Relaxed structures: Na3Bi

Films of Na3Bi with (110) faces were cut to different thicknesses. Each has the bulk's composition, and bare surfaces. The in-plane lattice was held at the bulk's, and all atoms relaxed.

The (110) surface of Na3Bi (Fm-3m), 5.4 Å film, relaxed in PBEsol (GPAW):
8
Lattice="5.3698 0 0 0 7.594 0 0 0 15.687" pbc="T T F"
Na 0 2.101 6.294
Na 0 5.493 6.294
Na 2.685 0 6.795
Bi 2.685 3.797 6.909
Bi 0 0 8.778
Na 0 3.797 8.892
Na 2.685 1.696 9.393
Na 2.685 5.898 9.393
